Relaxed structures: InN

In InN, one In atom in 18 was replaced by Ge, Zr or Cd. All runs used one cell of 36 atoms, in which the atoms and the lattice relaxed.

Ge substituting for In in InN (P63mc), 1 in 18, relaxed in PBEsol (Quantum ESPRESSO):
{"group": "R3m", "cell": {"a": 10.535, "c": 17.063}, "sites": [["Ge", "3a", 0, 0, 0.9455], ["In", "3a", 0, 0, 0.2787], ["In", "3a", 0, 0, 0.6105], ["In", "9b", 0.1093, 0.2187, 0.7798], ["In", "9b", 0.1105, 0.221, 0.1093], ["In", "9b", 0.1111, 0.5555, 0.1112], ["In", "18c", 0.0025, 0.3345, 0.6118], ["N", "3a", 0, 0, 0.0575], ["N", "3a", 0, 0, 0.4043], ["N", "3a", 0, 0, 0.7362], ["N", "9b", 0.0993, 0.1986, 0.9091], ["N", "9b", 0.1106, 0.5553, 0.237], ["N", "9b", 0.1109, 0.2219, 0.2361], ["N", "18c", 0.0008, 0.3352, 0.4049]]}

Zr substituting for In in InN (P63mc), 1 in 18, relaxed in PBEsol (Quantum ESPRESSO):
{"group": "R3m", "cell": {"a": 10.608, "c": 17.128}, "sites": [["In", "3a", 0, 0, 0.6123], ["In", "3a", 0, 0, 0.9451], ["In", "9b", 0.1102, 0.5551, 0.111], ["In", "9b", 0.1104, 0.5552, 0.7772], ["In", "9b", 0.1109, 0.2218, 0.7784], ["In", "18c", 0.0017, 0.3338, 0.6115], ["N", "3a", 0, 0, 0.072], ["N", "3a", 0, 0, 0.398], ["N", "3a", 0, 0, 0.738], ["N", "9b", 0.1076, 0.2153, 0.2393], ["N", "9b", 0.1105, 0.2211, 0.5702], ["N", "9b", 0.1109, 0.5555, 0.5712], ["N", "18c", 0, 0.3334, 0.0711], ["Zr", "3a", 0, 0, 0.2771]]}

Cd substituting for In in InN (P63mc), 1 in 18, relaxed in PBEsol (Quantum ESPRESSO):
{"group": "R3m", "cell": {"a": 10.595, "c": 17.144}, "sites": [["Cd", "3a", 0, 0, 0.279], ["In", "3a", 0, 0, 0.6102], ["In", "3a", 0, 0, 0.9444], ["In", "9b", 0.111, 0.5555, 0.7783], ["In", "9b", 0.111, 0.222, 0.4452], ["In", "9b", 0.1111, 0.2222, 0.7776], ["In", "18c", 0.0001, 0.3326, 0.278], ["N", "3a", 0, 0, 0.0703], ["N", "3a", 0, 0, 0.4095], ["N", "3a", 0, 0, 0.7369], ["N", "9b", 0.1041, 0.552, 0.9027], ["N", "9b", 0.11, 0.555, 0.2382], ["N", "9b", 0.1111, 0.2221, 0.9039], ["N", "18c", 0.0002, 0.3335, 0.404]]}
